Crystal record: CaScLiS3 (C2/m)

This crystal was derived from CaYAgS3 (C2/m) by replacing Ag by Li, then replacing Y by Sc.

We optimised the atoms and lattice with plane-wave r2SCAN, keeping the symmetry. We then ran the hybrid HSE06 and the hybrid DD-r2SCANH+SOC on the result. For comparison we relaxed it with PBEsol.

Computing times, on virtual CPUs of a shared Intel Xeon server
Method | k-points | One run
r2SCAN | 7×4×7 | 2.9 min on 1 CPU
PBEsol | 7×4×7 | 1.9 min on 1 CPU
r2SCAN+rVV10 | 7×4×7 | 1.8 min on 1 CPU
HSE06 | 4×2×4 | 2.4 min on 1 CPU
DD-r2SCANH+SOC | 4×2×4 | 4.3 min on 6 CPUs
One run is the wall time to compute the 12-atom cell from scratch, at fixed geometry with those k-points, plus any analysis of its bands, orbitals and charges, which differs between methods. One run of DD-r2SCANH+SOC leaves out the run for its permittivity.

The formation energy's elemental references include the S8 molecule. DD-r2SCANH is a dielectric-dependent global hybrid on r2SCAN, whose share of exact exchange is 1/ε∞. By the cell's electronic permittivity in r2SCAN, 1/ε∞ is 17.0%.

data_CaScLiS3
_symmetry_space_group_name_H-M 'C2/m'
_symmetry_Int_Tables_number 12
_cell_length_a 16.136
_cell_length_b 3.745
_cell_length_c 7.962
_cell_angle_alpha 90
_cell_angle_beta 104.22
_cell_angle_gamma 90
loop_
_atom_site_label
_atom_site_fract_x
_atom_site_fract_y
_atom_site_fract_z
S1 0 0 0
S2 0 0.5 0.5
S3 0.1694 0 0.3609
S4 0.1767 0 0.8127
Ca1 0.6342 0 0.0656
Sc1 0.3341 0 0.4136
Li1 0.0043 0 0.7005

Li has 5 S at 2.40 to 2.72 Å; Ca has 7 S at 2.81 to 2.97 Å; Sc has 6 S at 2.58 to 2.60 Å.

Band gap (eV): r2SCAN gives 1.62, HSE06 gives 2.23, PBEsol gives 1.11, DD-r2SCANH+SOC gives 2.65
Formation energy (eV/atom): r2SCAN gives −2.146, PBEsol gives −1.929
Volume per atom (Å³): r2SCAN gives 19.43, PBEsol gives 18.78
Mean static permittivity: r2SCAN gives 17.1, PBEsol gives 17.7
Bulk modulus (GPa): PBEsol gives 67
Harmonic-mean electron mass (m_e): r2SCAN gives 0.506, PBEsol gives 0.445
Harmonic-mean hole mass (m_e): r2SCAN gives 0.64, PBEsol gives 0.58

In r2SCAN the gap is indirect; the valence edge is mainly S p; the conduction edge is mainly Sc d.

At 0 K, r2SCAN finds no imaginary vibration at the zone centre.